Relaxed structures: RuI3

One point defect at a time was put into RuI3: I-on-Ru antisite; I interstitial; O interstitial. The perfect cell has 24 atoms. Its lattice was held, and the atoms relaxed.

RuI3 (P63/mcm), relaxed in rVV10:
{"group": "P6_3/mcm", "cell": {"a": 6.965, "c": 6.244}, "sites": [["I", "6g", 0, 0.3219, 0.25], ["Ru", "2b", 0, 0, 0]]}

A neutral I-on-Ru antisite in RuI3 (P63/mcm), 24-atom cell, relaxed in r2SCAN+D3(BJ):
{"group": "R-3m", "cell": {"a": 12.125, "c": 18.47}, "sites": [["I", "3a", 0, 0, 0], ["I", "18h", 0.1061, 0.2123, 0.5804], ["I", "18h", 0.1074, 0.2149, 0.2607], ["I", "18h", 0.1079, 0.554, 0.5594], ["Ru", "3b", 0, 0, 0.5], ["Ru", "6c", 0, 0, 0.1863], ["Ru", "6c", 0, 0, 0.3379]]}

A neutral I-on-Ru antisite in RuI3 (P63/mcm), 24-atom cell, relaxed in rVV10:
{"group": "R-3m", "cell": {"a": 12.064, "c": 18.732}, "sites": [["I", "3a", 0, 0, 0], ["I", "18h", 0.104, 0.552, 0.5605], ["I", "18h", 0.1086, 0.2172, 0.5805], ["I", "18h", 0.1098, 0.2197, 0.2601], ["Ru", "3b", 0, 0, 0.5], ["Ru", "6c", 0, 0, 0.1849], ["Ru", "6c", 0, 0, 0.338]]}

A neutral I-on-Ru antisite in RuI3 (P63/mcm), 24-atom cell, relaxed in r2SCAN+rVV10:
{"group": "R-3m", "cell": {"a": 12.074, "c": 18.431}, "sites": [["I", "3a", 0, 0, 0], ["I", "18h", 0.1066, 0.2132, 0.5805], ["I", "18h", 0.107, 0.5535, 0.5599], ["I", "18h", 0.1079, 0.2158, 0.2604], ["Ru", "3b", 0, 0, 0.5], ["Ru", "6c", 0, 0, 0.1858], ["Ru", "6c", 0, 0, 0.3377]]}

A neutral I interstitial in RuI3 (P63/mcm), 24-atom cell, relaxed in r2SCAN+D3(BJ):
25
Lattice="7.0002 0 6.1567 -3.5001 6.0623 6.1567 -3.5001 -6.0623 6.1567" pbc="T T T"
Ru 0.054 -0.184 3.3
I -2.286 4.211 4.549
I 4.726 -0.091 4.583
I 1.09 1.917 4.558
I 1.332 -1.996 4.719
I -2.556 -4.051 4.824
I -2.159 -0.281 4.799
Ru 0.144 -0.042 6.095
I -4.047 -2.135 7.745
I 2.266 0.192 7.744
I -1.048 1.84 7.651
I -0.586 -1.937 7.818
I 5.65 1.263 7.818
Ru 0.109 0.103 9.388
I -2.179 -0.025 10.746
I 1.094 2.152 10.741
I 1.293 -1.707 10.874
Ru 0.021 0.201 12.214
Ru 3.465 5.94 12.21
I -0.981 -1.743 13.819
I -4.87 -0.039 13.863
I 2.076 0.631 13.916
I -1.216 1.925 13.898
I 2.588 3.985 13.894
Ru -0.023 0.122 15.526

A neutral I interstitial in RuI3 (P63/mcm), 24-atom cell, relaxed in rVV10:
25
Lattice="6.965 0 6.244 -3.4825 6.0318 6.244 -3.4825 -6.0318 6.244" pbc="T T T"
Ru 0.039 -0.168 3.342
I 4.642 -0.077 4.642
I -2.26 4.137 4.607
I 1.108 1.954 4.65
I 1.322 -2.033 4.767
I -2.499 -3.993 4.884
I -2.217 -0.229 4.875
Ru 0.131 -0.044 6.218
I 2.312 0.165 7.849
I -1.078 1.879 7.775
I -3.848 -2.061 7.865
I -0.545 -2.004 7.916
I 5.585 1.295 7.92
Ru 0.103 0.069 9.477
I -2.224 -0.047 10.895
I 1.119 2.145 10.87
I 1.285 -1.774 11.053
Ru 0.006 0.19 12.416
Ru 3.443 5.914 12.384
I -0.997 -1.804 14.025
I -4.804 -0.032 14.063
I 2.072 0.679 14.108
I -1.245 1.959 14.094
I 2.518 3.955 14.095
Ru -0.032 0.125 15.725

A neutral I interstitial in RuI3 (P63/mcm), 24-atom cell, relaxed in r2SCAN+rVV10:
25
Lattice="6.9708 0 6.1436 -3.4854 6.0369 6.1436 -3.4854 -6.0369 6.1436" pbc="T T T"
Ru 0.049 -0.18 3.293
I -2.271 4.181 4.539
I 4.694 -0.082 4.569
I 1.09 1.919 4.552
I 1.321 -2 4.708
I -2.532 -4.026 4.814
I -2.165 -0.268 4.793
Ru 0.14 -0.042 6.091
I -1.047 1.846 7.64
I -4.012 -2.118 7.727
I 2.267 0.179 7.728
I -0.583 -1.944 7.801
I 5.62 1.265 7.799
Ru 0.107 0.097 9.362
I -2.181 -0.028 10.723
I 1.102 2.145 10.714
I 1.286 -1.718 10.852
Ru 0.022 0.198 12.19
Ru 3.45 5.916 12.181
I -0.981 -1.746 13.792
I -4.843 -0.04 13.834
I 2.075 0.637 13.885
I -1.21 1.926 13.868
I 2.561 3.97 13.863
Ru -0.02 0.122 15.492

A neutral O interstitial in RuI3 (P63/mcm), 24-atom cell, relaxed in r2SCAN+D3(BJ):
25
Lattice="7.0002 0 6.1567 -3.5001 6.0623 6.1567 -3.5001 -6.0623 6.1567" pbc="T T T"
Ru -0.022 -0.093 0.169
Ru -0.148 -0.206 2.957
I -2.36 -0.216 4.539
O 0.362 1.052 4.524
I -2.45 -4.288 4.647
I 0.975 -2.048 4.578
I 4.913 -0.105 4.588
I -2.399 4.175 4.58
Ru -0.157 -0.15 6.14
I 2.123 -0.016 7.495
I -1.113 1.935 7.465
I -1.215 -1.999 7.634
Ru -0.09 -0.008 8.951
I -1.47 -3.782 10.698
I 0.956 -1.837 10.673
I -2.179 0.085 10.698
I 1.001 1.833 10.653
Ru -0.043 0.006 12.405
I -1.145 -1.943 13.81
I 2.236 -0.026 13.763
I -1.138 1.928 13.841
I 2.333 3.971 13.758
I 2.354 -4.218 13.916
I -4.84 -0.073 13.969
Ru 0.015 -0.037 15.188

A neutral O interstitial in RuI3 (P63/mcm), 24-atom cell, relaxed in rVV10:
25
Lattice="6.965 0 6.244 -3.4825 6.0318 6.244 -3.4825 -6.0318 6.244" pbc="T T T"
Ru -0.022 -0.097 0.136
Ru -0.185 -0.235 3.04
I 0.982 -2.131 4.634
I -2.461 -0.217 4.593
I 4.836 -0.128 4.647
O 0.366 1.009 4.583
I -2.335 4.106 4.647
I -2.416 -4.203 4.733
Ru -0.196 -0.179 6.165
I 2.137 -0.014 7.555
I -1.13 1.958 7.551
I -1.239 -2.021 7.76
Ru -0.074 0.015 9.117
I 1.049 -1.821 10.827
I 1.03 1.916 10.799
I -1.409 -3.718 10.857
I -2.204 0.081 10.86
Ru -0.018 0.034 12.551
I 2.278 3.902 13.94
I -1.133 -1.96 14.002
I 2.288 -0.005 13.984
I -1.16 1.962 14.046
I 2.296 -4.173 14.12
I -4.79 -0.085 14.19
Ru 0.028 -0.027 15.449

A neutral O interstitial in RuI3 (P63/mcm), 24-atom cell, relaxed in r2SCAN+rVV10:
25
Lattice="6.9708 0 6.1436 -3.4854 6.0369 6.1436 -3.4854 -6.0369 6.1436" pbc="T T T"
Ru -0.022 -0.095 0.163
Ru -0.153 -0.206 2.944
I -2.363 -0.216 4.528
O 0.348 1.053 4.51
I -2.432 -4.26 4.639
I 0.975 -2.042 4.565
I 4.882 -0.11 4.577
I -2.378 4.144 4.572
Ru -0.16 -0.148 6.128
I 2.122 -0.01 7.477
I -1.114 1.935 7.453
I -1.21 -2.001 7.62
Ru -0.087 -0.008 8.937
I 1.002 1.838 10.633
I -1.465 -3.761 10.675
I 0.967 -1.835 10.652
I -2.177 0.083 10.678
Ru -0.039 0.005 12.376
I 2.24 -0.027 13.738
I 2.316 3.942 13.723
I -1.138 -1.945 13.783
I -1.141 1.923 13.816
I 2.334 -4.192 13.879
I -4.812 -0.067 13.938
Ru 0.018 -0.039 15.166
